Relaxed structures: Ga2TeSe

Biaxial strain was applied to Ga2TeSe in the (0001) plane. Positive strain is tensile. Indices refer to the conventional cell of the ordered crystal (P-3m1). The atoms and the rest of the lattice relaxed, so that the only stress is the imposed one.

Ga2TeSe (P-3m1), relaxed in PBE+D3(BJ) (GPAW):
{"group": "P-3m1", "cell": {"a": 3.933, "c": 32.553}, "sites": [["Ga", "2d", "1/3", "2/3", 0.3427], ["Ga", "2d", "1/3", "2/3", 0.418], ["Ga", "2d", "1/3", "2/3", 0.8323], ["Ga", "2d", "1/3", "2/3", 0.9075], ["Se", "2d", "1/3", "2/3", 0.2019], ["Se", "2d", "1/3", "2/3", 0.5479], ["Te", "2d", "1/3", "2/3", 0.051], ["Te", "2d", "1/3", "2/3", 0.6986]]}

Ga2TeSe (P-3m1), relaxed in PBEsol+D3(BJ) (SIESTA):
{"group": "P-3m1", "cell": {"a": 3.897, "c": 31.803}, "sites": [["Ga", "2d", "1/3", "2/3", 0.3426], ["Ga", "2d", "1/3", "2/3", 0.4187], ["Ga", "2d", "1/3", "2/3", 0.8316], ["Ga", "2d", "1/3", "2/3", 0.9077], ["Se", "2d", "1/3", "2/3", 0.2038], ["Se", "2d", "1/3", "2/3", 0.5461], ["Te", "2d", "1/3", "2/3", 0.0496], ["Te", "2d", "1/3", "2/3", 0.7]]}

Ga2TeSe (P-3m1), +1.2% biaxial strain in the (0001) plane, relaxed in PBE+D3(BJ) (GPAW):
{"group": "P-3m1", "cell": {"a": 3.981, "c": 32.326}, "sites": [["Ga", "2d", "1/3", "2/3", 0.3425], ["Ga", "2d", "1/3", "2/3", 0.4184], ["Ga", "2d", "1/3", "2/3", 0.8319], ["Ga", "2d", "1/3", "2/3", 0.9077], ["Se", "2d", "1/3", "2/3", 0.2017], ["Se", "2d", "1/3", "2/3", 0.548], ["Te", "2d", "1/3", "2/3", 0.0513], ["Te", "2d", "1/3", "2/3", 0.6984]]}

Ga2TeSe (P-3m1), +1.2% biaxial strain in the (0001) plane, relaxed in PBEsol+D3(BJ) (SIESTA):
{"group": "P-3m1", "cell": {"a": 3.943, "c": 31.561}, "sites": [["Ga", "2d", "1/3", "2/3", 0.3424], ["Ga", "2d", "1/3", "2/3", 0.4192], ["Ga", "2d", "1/3", "2/3", 0.8312], ["Ga", "2d", "1/3", "2/3", 0.908], ["Se", "2d", "1/3", "2/3", 0.2037], ["Se", "2d", "1/3", "2/3", 0.546], ["Te", "2d", "1/3", "2/3", 0.0497], ["Te", "2d", "1/3", "2/3", 0.6998]]}

Ga2TeSe (P-3m1), +2.4% biaxial strain in the (0001) plane, relaxed in PBE+D3(BJ) (GPAW):
{"group": "P-3m1", "cell": {"a": 4.028, "c": 32.016}, "sites": [["Ga", "2d", "1/3", "2/3", 0.3424], ["Ga", "2d", "1/3", "2/3", 0.4191], ["Ga", "2d", "1/3", "2/3", 0.8312], ["Ga", "2d", "1/3", "2/3", 0.9079], ["Se", "2d", "1/3", "2/3", 0.2019], ["Se", "2d", "1/3", "2/3", 0.5478], ["Te", "2d", "1/3", "2/3", 0.0514], ["Te", "2d", "1/3", "2/3", 0.6982]]}

Ga2TeSe (P-3m1), +2.4% biaxial strain in the (0001) plane, relaxed in PBEsol+D3(BJ) (SIESTA):
{"group": "P-3m1", "cell": {"a": 3.99, "c": 31.292}, "sites": [["Ga", "2d", "1/3", "2/3", 0.3422], ["Ga", "2d", "1/3", "2/3", 0.4198], ["Ga", "2d", "1/3", "2/3", 0.8305], ["Ga", "2d", "1/3", "2/3", 0.908], ["Se", "2d", "1/3", "2/3", 0.2037], ["Se", "2d", "1/3", "2/3", 0.546], ["Te", "2d", "1/3", "2/3", 0.05], ["Te", "2d", "1/3", "2/3", 0.6996]]}

Ga2TeSe (P-3m1), +3.6% biaxial strain in the (0001) plane, relaxed in PBE+D3(BJ) (GPAW):
{"group": "P-3m1", "cell": {"a": 4.075, "c": 31.78}, "sites": [["Ga", "2d", "1/3", "2/3", 0.3422], ["Ga", "2d", "1/3", "2/3", 0.4196], ["Ga", "2d", "1/3", "2/3", 0.8307], ["Ga", "2d", "1/3", "2/3", 0.9081], ["Se", "2d", "1/3", "2/3", 0.2018], ["Se", "2d", "1/3", "2/3", 0.5479], ["Te", "2d", "1/3", "2/3", 0.0516], ["Te", "2d", "1/3", "2/3", 0.6979]]}

Ga2TeSe (P-3m1), +3.6% biaxial strain in the (0001) plane, relaxed in PBEsol+D3(BJ) (SIESTA):
{"group": "P-3m1", "cell": {"a": 4.037, "c": 31.045}, "sites": [["Ga", "2d", "1/3", "2/3", 0.3421], ["Ga", "2d", "1/3", "2/3", 0.4204], ["Ga", "2d", "1/3", "2/3", 0.83], ["Ga", "2d", "1/3", "2/3", 0.9082], ["Se", "2d", "1/3", "2/3", 0.2037], ["Se", "2d", "1/3", "2/3", 0.546], ["Te", "2d", "1/3", "2/3", 0.0502], ["Te", "2d", "1/3", "2/3", 0.6993]]}

Ga2TeSe (P-3m1), +3.6% biaxial strain in the (0001) plane, other dimensions held, relaxed in PBE+D3(BJ) (GPAW):
{"group": "P-3m1", "cell": {"a": 4.075, "c": 32.553}, "sites": [["Ga", "2d", "1/3", "2/3", 0.3425], ["Ga", "2d", "1/3", "2/3", 0.4184], ["Ga", "2d", "1/3", "2/3", 0.8319], ["Ga", "2d", "1/3", "2/3", 0.9078], ["Se", "2d", "1/3", "2/3", 0.2001], ["Se", "2d", "1/3", "2/3", 0.5495], ["Te", "2d", "1/3", "2/3", 0.0527], ["Te", "2d", "1/3", "2/3", 0.6969]]}

Ga2TeSe (P-3m1), +3.6% biaxial strain in the (0001) plane, other dimensions held, relaxed in PBEsol+D3(BJ) (SIESTA):
{"group": "P-3m1", "cell": {"a": 4.037, "c": 31.8}, "sites": [["Ga", "2d", "1/3", "2/3", 0.3426], ["Ga", "2d", "1/3", "2/3", 0.4195], ["Ga", "2d", "1/3", "2/3", 0.831], ["Ga", "2d", "1/3", "2/3", 0.9078], ["Se", "2d", "1/3", "2/3", 0.2023], ["Se", "2d", "1/3", "2/3", 0.5473], ["Te", "2d", "1/3", "2/3", 0.0513], ["Te", "2d", "1/3", "2/3", 0.6982]]}
